Relaxed structures: PuRu3C

In PuRu3C, every Ru atom was replaced by Co or Pd. Each began in the structure of PuRu3C, and the atoms and the lattice relaxed within its symmetry.

PuRu3C (Pm-3m), spin-polarized, relaxed in PBEsol (our DFT code):
{"group": "Pm-3m", "cell": {"a": 4.107}, "sites": [["C", "1b", 0.5, 0.5, 0.5], ["Pu", "1a", 0, 0, 0], ["Ru", "3c", 0, 0.5, 0.5]]}

PuRu3C (Pm-3m), spin-polarized, relaxed in LDA (our DFT code):
{"group": "Pm-3m", "cell": {"a": 4.079}, "sites": [["C", "1b", 0.5, 0.5, 0.5], ["Pu", "1a", 0, 0, 0], ["Ru", "3c", 0, 0.5, 0.5]]}

PuRu3C (Pm-3m), spin-polarized, relaxed in MS-PBEl (VASP):
{"group": "Pm-3m", "cell": {"a": 4.122}, "sites": [["C", "1b", 0.5, 0.5, 0.5], ["Pu", "1a", 0, 0, 0], ["Ru", "3c", 0, 0.5, 0.5]]}

PuRu3C (Pm-3m), spin-polarized, relaxed in r2SCAN (VASP):
{"group": "Pm-3m", "cell": {"a": 4.15}, "sites": [["C", "1b", 0.5, 0.5, 0.5], ["Pu", "1a", 0, 0, 0], ["Ru", "3c", 0, 0.5, 0.5]]}

PuRu3C (Pm-3m), spin-polarized, relaxed in HSE06 (our DFT code):
{"group": "Pm-3m", "cell": {"a": 4.122}, "sites": [["C", "1b", 0.5, 0.5, 0.5], ["Pu", "1a", 0, 0, 0], ["Ru", "3c", 0, 0.5, 0.5]]}

PuCo3C (Pm-3m), spin-polarized, unstable to distortion according to a learned potential, relaxed in LDA (our DFT code):
{"group": "Pm-3m", "cell": {"a": 3.832}, "sites": [["C", "1b", 0.5, 0.5, 0.5], ["Co", "3c", 0, 0.5, 0.5], ["Pu", "1a", 0, 0, 0]]}

PuPd3C (Pm-3m), spin-polarized, unstable to distortion according to a learned potential, relaxed in LDA (our DFT code):
{"group": "Pm-3m", "cell": {"a": 4.221}, "sites": [["C", "1b", 0.5, 0.5, 0.5], ["Pd", "3c", 0, 0.5, 0.5], ["Pu", "1a", 0, 0, 0]]}

PuPd3C (Pm-3m), spin-polarized, unstable to distortion according to a learned potential, relaxed in MS-PBEl (VASP):
{"group": "Pm-3m", "cell": {"a": 4.283}, "sites": [["C", "1b", 0.5, 0.5, 0.5], ["Pd", "3c", 0, 0.5, 0.5], ["Pu", "1a", 0, 0, 0]]}

PuPd3C (Pm-3m), spin-polarized, unstable to distortion according to a learned potential, relaxed in r2SCAN (VASP):
{"group": "Pm-3m", "cell": {"a": 4.311}, "sites": [["C", "1b", 0.5, 0.5, 0.5], ["Pd", "3c", 0, 0.5, 0.5], ["Pu", "1a", 0, 0, 0]]}

PuPd3C (Pm-3m), spin-polarized, unstable to distortion according to a learned potential, relaxed in HSE06 (our DFT code):
{"group": "Pm-3m", "cell": {"a": 4.298}, "sites": [["C", "1b", 0.5, 0.5, 0.5], ["Pd", "3c", 0, 0.5, 0.5], ["Pu", "1a", 0, 0, 0]]}
